GdRe4P12 (Im-3)

The starting structure is that of LaRu4P12 (Im-3), with La replaced by Gd, and Ru replaced by Re.

Method
VASP relaxed the atoms and the lattice in PBE+U, with PBE PAW potentials (P, Gd, Re), a 520 eV cutoff, Gaussian smearing of 0.1 eV, U = 6 eV on Gd f and 5×5×5 k-points along the computed cell's own vectors. The spins are collinear and spin–orbit coupling is left out, so no moment has an orbital part. An atom's moment is the part within a sphere round it, so the atoms' moments needn't add up to the cell's.

Computing times, on virtual CPUs of a shared Intel Xeon server
Method | k-points | Work | Runs | Total CPU time
PBE+U (VASP) | 5×5×5 | 1 cell of 17 atoms, relaxed | 2 | 37 min
A total includes any relaxation, mostly from another method's geometry, and further runs for band edges, spin states, other properties or references, whose cells and meshes can differ.

The PBE+U formation energy is against the pure elements, each relaxed by the same method, and has no fitted corrections. In a test on known compounds, such values lay typically 0.05 eV per atom from measured enthalpies, and over 0.18 in one case of ten. It doesn't show whether the crystal is stable against other compounds.

Structure
The crystal is cubic (Im-3). Its 17-atom cell in JSON:
{"lattice_angstrom": [[-4.1115, 4.1115, 4.1115], [4.1115, -4.1115, 4.1115], [4.1115, 4.1115, -4.1115]], "species": ["P", "P", "P", "P", "P", "P", "P", "P", "P", "P", "P", "P", "Gd", "Re", "Re", "Re", "Re"], "fractional": [[0.8585, 0.6446, 0.5032], [0.8585, 0.3554, 0.2139], [0.1415, 0.6446, 0.7861], [0.3554, 0.4968, 0.1415], [0.4968, 0.1415, 0.3554], [0.1415, 0.3554, 0.4968], [0.6446, 0.7861, 0.1415], [0.2139, 0.8585, 0.3554], [0.6446, 0.5032, 0.8585], [0.7861, 0.1415, 0.6446], [0.3554, 0.2139, 0.8585], [0.5032, 0.8585, 0.6446], [0.0, 0.0, 0.0], [0.0, 0.0, 0.5], [0.0, 0.5, 0.0], [0.5, 0.0, 0.0], [0.5, 0.5, 0.5]]}

Spin moments in μB, in the same order of atoms:
PBE+U: 0.00 0.00 0.00 0.00 0.00 0.00 0.00 0.00 0.00 0.00 0.00 0.00 6.89 −0.05 −0.05 −0.05 −0.05

Results
Property | Method and value
Net spin moment of the 17-atom cell | PBE+U gives 6.86 μB
Formation energy | PBE+U gives −0.315 eV/atom
Volume | PBE+U gives 16.35 Å³ per atom

In PBE+U the state given has parallel spins, and no gap or one of under 0.1 eV. Its spins started with sizes of 7 μB on Gd. The crystal was relaxed from a start with parallel spins. No other order was tried, so the true one is left open. The relaxation kept the symmetry of the atoms and their starting spins. Any distortions of under 0.02 Å were then averaged out.